Relaxed structures: Cu2HgI4

In Cu2HgI4, a fraction x of the Cu atoms was replaced by Li. Every composition used one cell of 7 atoms with 2 of these sites, and the atoms and the lattice relaxed.

Cu2HgI4 (P-42m), relaxed in PBE (VASP):
{"group": "P-42m", "cell": {"a": 6.165, "c": 6.453}, "sites": [["Cu", "2f", 0, 0.5, 0.5], ["Hg", "1a", 0, 0, 0], ["I", "4n", 0.2639, 0.2639, 0.2706]]}
